Monoclinic Sn4Pb2S3Te3 from first principles

This crystal was modelled from Sn4Ge2S3Te3 (Pm; itself made from Sn2GeTe3 by substitution) by replacing Ge by Pb.

VASP relaxed the cell in PBEsol, with PBE PAW potentials (S, Sn_d, Te, Pb_d), a 500 eV cutoff, Gaussian smearing of 0.02 eV. That geometry also served for the hybrid HSE06 (VASP), r2SCAN (VASP) and HLE17 (VASP).

Computing times, on virtual CPUs of a shared Intel Xeon server
Method | k-points | One run
PBEsol (VASP) | 4×6×3 | 3.5 min on 2 CPUs
r2SCAN (VASP) | 4×6×3 | 6.1 min on 2 CPUs
HLE17 (VASP) | 4×6×3 | 38 min on 2 CPUs
M11 (VASP) | 2×4×2 | 12 min on 16 CPUs
HSE06 (VASP) | 2×4×2 | 5.9 min on 16 CPUs
One run is the wall time to compute the 12-atom cell from scratch, at fixed geometry with those k-points, plus any analysis of its bands, orbitals and charges, which differs between methods. Semilocal runs correct the energies, forces and stresses of HSE06 (VASP) for a coarse k-mesh, and a single run's time leaves them out.

Spin-orbit coupling is left out of the properties listed below, though the crystal holds Pb and Te. The formation energy's elemental references include the S8 molecule. HLE17 is the meta-GGA TPSS with its exchange raised by a quarter and its correlation halved, for band gaps. The HSE06 k-mesh is coarse, which can put its gap about 0.1 eV off.

The crystal is monoclinic (Pm). Its primitive cell in fractional coordinates:
a, b, c = 7.465, 4.3, 10.511 Å; α, β, γ = 90°, 90.09°, 90°
S 0.8388 0.5 0.6759
S 0.0135 0 0.9856
S 0.3481 0 0.682
Pb 0.9947 0 0.5199
Pb 0.4958 0.5 0.528
Sn 0.8416 0.5 0.1547
Sn 0.6659 0 0.8161
Sn 0.3072 0 0.1489
Sn 0.1427 0.5 0.8341
Te 0.6723 0 0.3249
Te 0.1742 0.5 0.3388
Te 0.5052 0.5 0.9909

Property | Method and value
Band gap (eV) | PBEsol gives 0.08, HSE06 gives 0.28, r2SCAN gives 0.21, HLE17 gives 0.52
Formation energy (eV/atom) | PBEsol gives −0.374
Volume per atom (Å³) | PBEsol gives 28.11

The machine-learned potential PET-MAD-S 1.6 has no result, as it relaxes the parent to another structure.